Relaxed structures: Mg2Ga

In Mg2Ga, one Mg atom in 18 (13-fold site) was replaced by Ca, Sn or Pb. All runs used one cell of 27 atoms, in which the atoms and the lattice relaxed.

Mg2Ga (P-62m), relaxed in r2SCAN+rVV10:
{"group": "P-62m", "cell": {"a": 7.745, "c": 3.381}, "sites": [["Ga", "1a", 0, 0, 0], ["Ga", "2d", "1/3", "2/3", 0.5], ["Mg", "3f", 0, 0.6199, 0], ["Mg", "3g", 0, 0.279, 0.5]]}

Mg2Ga (P-62m), relaxed in HSE03:
{"group": "P-62m", "cell": {"a": 7.82, "c": 3.414}, "sites": [["Ga", "1a", 0, 0, 0], ["Ga", "2d", "1/3", "2/3", 0.5], ["Mg", "3f", 0, 0.3782, 0], ["Mg", "3g", 0, 0.72, 0.5]]}

Mg2Ga (P-62m), relaxed in HSE06:
{"group": "P-62m", "cell": {"a": 7.807, "c": 3.413}, "sites": [["Ga", "1a", 0, 0, 0], ["Ga", "2d", "1/3", "2/3", 0.5], ["Mg", "3f", 0, 0.6219, 0], ["Mg", "3g", 0, 0.2797, 0.5]]}

Ca substituting for Mg (13-fold site) in Mg2Ga (P-62m), 1 in 18, relaxed in r2SCAN:
{"group": "Amm2", "cell": {"a": 10.418, "b": 13.464, "c": 7.759}, "sites": [["Ca", "2a", 0, 0, 0.4001], ["Ga", "2a", 0, 0, 0.9956], ["Ga", "4c", 0.3424, 0, 0.0024], ["Ga", "4e", 0.5, 0.1673, 0.5005], ["Ga", "8f", 0.181, 0.1689, 0.4989], ["Mg", "2b", 0.5, 0, 0.7189], ["Mg", "4c", 0.178, 0, 0.7323], ["Mg", "4c", 0.3363, 0, 0.3797], ["Mg", "4d", 0, 0.1916, 0.7995], ["Mg", "4e", 0.5, 0.1408, 0.1415], ["Mg", "8f", 0.1712, 0.1385, 0.1326], ["Mg", "8f", 0.3379, 0.1907, 0.8119]]}

Ca substituting for Mg (13-fold site) in Mg2Ga (P-62m), 1 in 18, relaxed in PBEsol:
{"group": "Amm2", "cell": {"a": 10.309, "b": 13.484, "c": 7.782}, "sites": [["Ca", "2a", 0, 0, 0.3965], ["Ga", "2a", 0, 0, 0.9971], ["Ga", "4c", 0.3411, 0, 0.0019], ["Ga", "4e", 0.5, 0.1674, 0.5002], ["Ga", "8f", 0.18, 0.1687, 0.4991], ["Mg", "2b", 0.5, 0, 0.7175], ["Mg", "4c", 0.1759, 0, 0.7299], ["Mg", "4c", 0.3357, 0, 0.3787], ["Mg", "4d", 0, 0.1913, 0.8008], ["Mg", "4e", 0.5, 0.1412, 0.1419], ["Mg", "8f", 0.1704, 0.1395, 0.1341], ["Mg", "8f", 0.3373, 0.19, 0.8123]]}

Ca substituting for Mg (13-fold site) in Mg2Ga (P-62m), 1 in 18, relaxed in r2SCAN+rVV10:
{"group": "Amm2", "cell": {"a": 10.381, "b": 13.437, "c": 7.74}, "sites": [["Ca", "2a", 0, 0, 0.3998], ["Ga", "2a", 0, 0, 0.9957], ["Ga", "4c", 0.3422, 0, 0.0025], ["Ga", "4e", 0.5, 0.1673, 0.5003], ["Ga", "8f", 0.1809, 0.1689, 0.4989], ["Mg", "2b", 0.5, 0, 0.7188], ["Mg", "4c", 0.1777, 0, 0.7319], ["Mg", "4c", 0.3362, 0, 0.3798], ["Mg", "4d", 0, 0.1918, 0.7998], ["Mg", "4e", 0.5, 0.1409, 0.1414], ["Mg", "8f", 0.171, 0.1386, 0.1328], ["Mg", "8f", 0.3379, 0.1906, 0.8118]]}

Ca substituting for Mg (13-fold site) in Mg2Ga (P-62m), 1 in 18, relaxed in HSE06:
{"group": "Amm2", "cell": {"a": 10.4, "b": 13.577, "c": 7.834}, "sites": [["Ca", "2a", 0, 0, 0.3969], ["Ga", "2a", 0, 0, 0.9959], ["Ga", "4c", 0.3414, 0, 0.002], ["Ga", "4e", 0.5, 0.1673, 0.5005], ["Ga", "8f", 0.1808, 0.169, 0.499], ["Mg", "2b", 0.5, 0, 0.7174], ["Mg", "4c", 0.177, 0, 0.73], ["Mg", "4c", 0.3359, 0, 0.3772], ["Mg", "4d", 0, 0.1901, 0.8008], ["Mg", "4e", 0.5, 0.1412, 0.1421], ["Mg", "8f", 0.1707, 0.1395, 0.1337], ["Mg", "8f", 0.3377, 0.1893, 0.8134]]}

Sn substituting for Mg (13-fold site) in Mg2Ga (P-62m), 1 in 18, relaxed in r2SCAN:
{"group": "Amm2", "cell": {"a": 10.258, "b": 13.535, "c": 7.748}, "sites": [["Ga", "2a", 0, 0, 0.9885], ["Ga", "4c", 0.3337, 0, 0.0015], ["Ga", "4e", 0.5, 0.1664, 0.5006], ["Ga", "8f", 0.1771, 0.1695, 0.5023], ["Mg", "2b", 0.5, 0, 0.7222], ["Mg", "4c", 0.17, 0, 0.7154], ["Mg", "4c", 0.3385, 0, 0.3791], ["Mg", "4d", 0, 0.1918, 0.8104], ["Mg", "4e", 0.5, 0.1406, 0.14], ["Mg", "8f", 0.1671, 0.1381, 0.1407], ["Mg", "8f", 0.335, 0.1891, 0.8105], ["Sn", "2a", 0, 0, 0.3816]]}

Sn substituting for Mg (13-fold site) in Mg2Ga (P-62m), 1 in 18, relaxed in PBEsol:
{"group": "Amm2", "cell": {"a": 10.034, "b": 13.606, "c": 7.843}, "sites": [["Ga", "2a", 0, 0, 0.9894], ["Ga", "4c", 0.3325, 0, 0.0013], ["Ga", "4e", 0.5, 0.1657, 0.5001], ["Ga", "8f", 0.1744, 0.1694, 0.502], ["Mg", "2b", 0.5, 0, 0.7189], ["Mg", "4c", 0.1685, 0, 0.7126], ["Mg", "4c", 0.3369, 0, 0.3772], ["Mg", "4d", 0, 0.1903, 0.8112], ["Mg", "4e", 0.5, 0.1418, 0.1417], ["Mg", "8f", 0.166, 0.1395, 0.1427], ["Mg", "8f", 0.3342, 0.1884, 0.8113], ["Sn", "2a", 0, 0, 0.3794]]}

Sn substituting for Mg (13-fold site) in Mg2Ga (P-62m), 1 in 18, relaxed in r2SCAN+rVV10:
{"group": "Amm2", "cell": {"a": 10.2, "b": 13.511, "c": 7.741}, "sites": [["Ga", "2a", 0, 0, 0.9887], ["Ga", "4c", 0.3333, 0, 0.0015], ["Ga", "4e", 0.5, 0.1663, 0.5006], ["Ga", "8f", 0.177, 0.1695, 0.5022], ["Mg", "2b", 0.5, 0, 0.7219], ["Mg", "4c", 0.1697, 0, 0.7151], ["Mg", "4c", 0.3382, 0, 0.379], ["Mg", "4d", 0, 0.1917, 0.8104], ["Mg", "4e", 0.5, 0.1407, 0.1402], ["Mg", "8f", 0.1669, 0.1383, 0.141], ["Mg", "8f", 0.3349, 0.189, 0.8105], ["Sn", "2a", 0, 0, 0.3816]]}

Sn substituting for Mg (13-fold site) in Mg2Ga (P-62m), 1 in 18, relaxed in HSE06:
{"group": "Amm2", "cell": {"a": 10.265, "b": 13.648, "c": 7.812}, "sites": [["Ga", "2a", 0, 0, 0.9912], ["Ga", "4c", 0.3344, 0, 0.0013], ["Ga", "4e", 0.5, 0.1663, 0.5005], ["Ga", "8f", 0.1751, 0.169, 0.5022], ["Mg", "2b", 0.5, 0, 0.72], ["Mg", "4c", 0.1699, 0, 0.7151], ["Mg", "4c", 0.3378, 0, 0.3765], ["Mg", "4d", 0, 0.1907, 0.8117], ["Mg", "4e", 0.5, 0.1415, 0.141], ["Mg", "8f", 0.1677, 0.1391, 0.141], ["Mg", "8f", 0.3347, 0.188, 0.8115], ["Sn", "2a", 0, 0, 0.3777]]}

Pb substituting for Mg (13-fold site) in Mg2Ga (P-62m), 1 in 18, relaxed in r2SCAN:
27
Lattice="7.8075 0.0274 -0.0001 -3.88 6.7204 0.0001 -0.0001 0.0002 10.3324" pbc="T T T"
Ga -0.066 0.114 0
Mg 1.515 2.589 0
Pb -2.392 4.142 0
Mg 0.928 6.73 0
Mg 2.846 4.879 1.734
Mg -1.721 6.722 1.735
Mg -1.098 1.901 1.796
Ga 3.873 2.209 1.894
Ga 0.077 4.498 1.894
Mg 1.486 2.549 3.476
Mg -2.409 4.173 3.513
Ga -3.87 6.703 3.465
Mg 0.977 6.736 3.476
Mg 2.196 0.01 5.166
Mg -1.075 1.863 5.166
Ga 3.92 2.253 5.166
Ga 0.016 4.48 5.166
Mg 2.821 4.852 5.166
Mg -2.409 4.173 6.82
Mg 1.486 2.549 6.856
Ga -3.87 6.703 6.867
Mg 0.977 6.736 6.856
Ga 3.873 2.209 8.438
Ga 0.077 4.498 8.439
Mg -1.097 1.901 8.537
Mg 2.846 4.879 8.598
Mg -1.721 6.722 8.598

Pb substituting for Mg (13-fold site) in Mg2Ga (P-62m), 1 in 18, relaxed in PBEsol:
27
Lattice="7.8418 0.0123 -0.0002 -3.9102 6.7727 0.0003 -0.0002 0.0004 10.1728" pbc="T T T"
Ga -0.059 0.102 0
Mg 1.507 2.594 0
Pb -2.417 4.186 0
Mg 0.931 6.777 0
Mg 2.843 4.891 1.701
Mg -1.726 6.768 1.701
Mg -1.112 1.927 1.755
Ga 3.886 2.219 1.846
Ga 0.067 4.529 1.846
Mg 1.483 2.555 3.417
Mg -2.434 4.216 3.448
Ga -3.901 6.757 3.406
Mg 0.978 6.778 3.417
Mg 2.221 0.004 5.086
Mg -1.094 1.895 5.086
Ga 3.936 2.265 5.086
Ga 0.002 4.509 5.086
Mg 2.818 4.864 5.086
Mg -2.434 4.216 6.725
Mg 1.483 2.555 6.756
Ga -3.901 6.758 6.767
Mg 0.977 6.778 6.756
Ga 3.886 2.219 8.327
Ga 0.067 4.529 8.327
Mg -1.112 1.926 8.418
Mg 2.843 4.892 8.472
Mg -1.726 6.769 8.472

Pb substituting for Mg (13-fold site) in Mg2Ga (P-62m), 1 in 18, relaxed in r2SCAN+rVV10:
27
Lattice="7.7921 0.0258 -0.0001 -3.8737 6.7095 0.0002 -0.0001 0.0002 10.2829" pbc="T T T"
Ga -0.065 0.112 0.001
Mg 1.511 2.584 0
Pb -2.388 4.136 0
Mg 0.925 6.719 0
Mg 2.839 4.867 1.725
Mg -1.716 6.71 1.725
Mg -1.097 1.9 1.784
Ga 3.865 2.205 1.883
Ga 0.076 4.491 1.883
Ga -3.864 6.693 3.445
Mg 1.481 2.544 3.459
Mg -2.405 4.166 3.495
Mg 0.975 6.724 3.459
Mg 2.193 0.009 5.141
Mg -1.075 1.861 5.141
Ga 3.912 2.249 5.141
Ga 0.015 4.472 5.142
Mg 2.814 4.841 5.141
Mg 1.482 2.544 6.824
Mg -2.405 4.166 6.789
Ga -3.864 6.693 6.837
Mg 0.975 6.724 6.824
Ga 3.865 2.205 8.4
Ga 0.076 4.491 8.4
Mg -1.097 1.9 8.499
Mg 2.839 4.868 8.559
Mg -1.717 6.711 8.559

Pb substituting for Mg (13-fold site) in Mg2Ga (P-62m), 1 in 18, relaxed in HSE03:
27
Lattice="7.8857 0.0233 0.0004 -3.9227 6.7943 -0.0007 0.0005 -0.0009 10.3277" pbc="T T T"
Mg 1.521 2.599 0
Pb -2.429 4.208 0
Mg 0.952 6.8 -0.001
Mg 2.864 4.919 1.736
Mg -1.729 6.797 1.736
Mg -1.112 1.926 1.789
Ga 3.915 2.234 1.873
Ga 0.071 4.544 1.873
Mg 1.491 2.561 3.469
Mg -2.446 4.236 3.503
Ga -3.914 6.779 3.47
Mg 1 6.807 3.469
Mg 2.234 0.008 5.165
Mg -1.097 1.901 5.164
Ga 3.959 2.278 5.164
Ga 0.011 4.528 5.163
Mg 2.839 4.887 5.164
Mg -2.446 4.236 6.824
Mg 1.491 2.56 6.858
Ga -3.914 6.779 6.859
Mg 1 6.807 6.857
Mg -1.113 1.927 8.538
Ga 3.915 2.233 8.455
Ga 0.072 4.544 8.455
Mg 2.864 4.917 8.59
Mg -1.727 6.796 8.59
Ga -0.056 0.097 10.325

Pb substituting for Mg (13-fold site) in Mg2Ga (P-62m), 1 in 18, relaxed in HSE06:
27
Lattice="7.8695 0.0265 0.0003 -3.9118 6.7754 -0.0006 0.0004 -0.0007 10.3456" pbc="T T T"
Mg 1.52 2.594 0
Pb -2.423 4.197 0
Mg 0.951 6.783 0
Mg 2.86 4.912 1.742
Mg -1.726 6.781 1.742
Mg -1.107 1.917 1.794
Ga 3.909 2.231 1.874
Ga 0.071 4.532 1.874
Mg 1.489 2.555 3.476
Mg -2.439 4.224 3.509
Ga -3.903 6.76 3.481
Mg 1 6.79 3.476
Mg 2.229 0.009 5.173
Mg -1.094 1.894 5.173
Ga 3.951 2.272 5.173
Ga 0.015 4.517 5.172
Mg 2.835 4.876 5.173
Mg -2.439 4.224 6.836
Mg 1.489 2.555 6.869
Ga -3.903 6.76 6.865
Mg 1.001 6.79 6.869
Ga 3.909 2.23 8.471
Ga 0.072 4.531 8.471
Mg -1.107 1.918 8.551
Mg 2.86 4.91 8.602
Mg -1.725 6.78 8.602
Ga -0.055 0.095 10.344
